Relaxed structures: WTe2

The amount of Sb in a sheet of strained WTe2 was varied, by putting it in place of one Te atom in cells of 36, 21 and 12 atoms. In each cell the atoms relaxed at a fixed lattice.

A sheet of WTe2, under +1% of biaxial strain in its plane, relaxed in PBEsol (VASP):
3
Lattice="3.5225 0 0 -1.7612 3.0505 0 0 0 16.6455" pbc="T T F"
Te 1.761 1.017 6.52
W 0 2.034 8.323
Te 1.761 1.017 10.125

Sb substituting for Te in a sheet of WTe2, under +1% of biaxial strain in its plane, 4.17% Sb, relaxed in PBEsol (VASP):
36
Lattice="10.5674 -6.1011 0 0 12.2022 0 0 0 16.6455" pbc="T T F"
Sb 1.761 1.017 6.408
Te 8.835 -5.078 6.526
Te 3.502 -2.012 6.526
Te 7.04 -2.031 6.525
Te 5.255 1.023 6.526
Te 8.806 1.017 6.513
Te 0.009 4.039 6.526
Te 3.513 4.039 6.526
Te 7.05 4.07 6.525
Te 1.761 7.112 6.525
Te 5.284 7.118 6.513
Te 0.02 10.191 6.526
W 1.761 -0.966 8.337
W 5.272 -1.01 8.325
W 8.812 -1.015 8.321
W 0.044 2.008 8.337
W 3.478 2.008 8.337
W 7.044 2.028 8.321
W 10.563 2.038 8.321
W 1.761 5.071 8.325
W 5.278 5.086 8.321
W 8.817 5.091 8.325
W 3.527 8.139 8.321
W 7.046 8.129 8.321
Te 8.81 -5.08 10.127
Te 7.043 -2.032 10.117
Te 10.565 -2.039 10.127
Te 5.28 1.021 10.127
Te 8.806 1.017 10.127
Te 3.525 4.062 10.127
Te 7.047 4.069 10.117
Te 1.761 7.116 10.117
Te 5.284 7.118 10.127
Te 0.006 10.169 10.127
Te 3.517 10.169 10.127
Te 1.761 1.017 10.175

Sb substituting for Te in a sheet of WTe2, under +1% of biaxial strain in its plane, 7.14% Sb, spin-polarized, relaxed in PBEsol (VASP):
21
Lattice="-8.8062 3.0505 0 1.7612 -9.1516 0 0 0 16.6455" pbc="T T F"
Sb -5.284 -5.084 6.383
Te 0.026 -8.128 6.537
Te -1.787 -5.071 6.521
Te -7.043 -2.062 6.521
Te -3.529 -2.059 6.537
Te 0.024 -2.018 6.521
Te -5.303 1.035 6.537
W -1.765 -7.099 8.324
W -6.976 -4.096 8.335
W -3.582 -4.113 8.335
W 0 -4.067 8.324
W -5.298 -1.03 8.324
W -1.743 -1.023 8.324
W -7.055 2.108 8.335
Te 0.008 -8.127 10.111
Te -1.769 -5.077 10.13
Te -7.047 -2.044 10.13
Te -3.52 -2.044 10.111
Te 0.01 -2.031 10.13
Te -5.294 1.02 10.111
Te -5.284 -5.084 10.196

Sb substituting for Te in a sheet of WTe2, under +1% of biaxial strain in its plane, 12.5% Sb, spin-polarized, relaxed in PBEsol (VASP):
12
Lattice="7.0449 0 0 -3.5225 6.1011 0 0 0 16.6455" pbc="T T F"
Sb 1.761 1.017 6.365
Te 5.284 1.023 6.541
Te -0.005 4.064 6.541
Te 3.528 4.064 6.541
W 0.071 1.993 8.335
W 3.452 1.993 8.335
W 1.761 5.084 8.328
W -1.761 5.166 8.335
Te 5.284 1.027 10.114
Te -0.009 4.062 10.114
Te 3.532 4.062 10.114
Te 1.761 1.017 10.21
